MgB2ZrO6 (R-3)

This crystal was built from MgB2TiO6 (R-3; itself made from MgB2SnO6 by substitution) by replacing Ti by Zr.

The geometry is from PBEsol (VASP, 520 eV cutoff) under symmetry constraints. Single-point runs followed with G0W0@PBE (VASP). Values from the machine-learned potential MACE-MPA-0 follow a separate relaxation.

Computing times, on virtual CPUs of a shared server
Method | k-points | One run
PBEsol (VASP) | 7×7×7 | 2 min on 1 CPU
r2SCAN (VASP) | 7×7×7 | 5.8 min on 2 CPUs
G0W0@PBE (VASP) | 3×3×3 | 7.6 min on 12 CPUs
MACE-MPA-0 | n/a | under 1 s on 1 CPU
One run is the wall time to compute the 10-atom cell from scratch, at fixed geometry with those k-points, plus any analysis of its bands, orbitals and charges, which differs between methods.

The G0W0@PBE k-mesh misses a band edge, which was reached by a step of 0.28 eV along the PBEsol bands.

The crystal is trigonal (R-3). Its primitive cell in JSON:
{"lattice_angstrom": [[2.3782, 1.3731, 5.0308], [-2.3782, 1.3731, 5.0308], [0.0, -2.7462, 5.0308]], "species": ["B", "B", "O", "O", "O", "O", "O", "O", "Mg", "Zr"], "fractional": [[0.2515, 0.2515, 0.2515], [0.7485, 0.7485, 0.7485], [0.5396, 0.9578, 0.2532], [0.2532, 0.5396, 0.9578], [0.0422, 0.7468, 0.4604], [0.4604, 0.0422, 0.7468], [0.7468, 0.4604, 0.0422], [0.9578, 0.2532, 0.5396], [0.0, 0.0, 0.0], [0.5, 0.5, 0.5]]}

At 0 K, MACE-MPA-0 finds no imaginary vibration in a supercell of 80 atoms.

Property | PBEsol | G0W0@PBE | MACE-MPA-0
Band gap (eV) | 4.29 | 6.73 | n/a
Formation energy (eV/atom) | −2.894 | n/a | −2.946
Volume per atom (Å³) | 9.86 | n/a | 10.30
Bulk modulus (GPa) | n/a | n/a | 131

In PBEsol the gap is indirect; the valence edge is mainly O p; the conduction edge is mainly Zr d.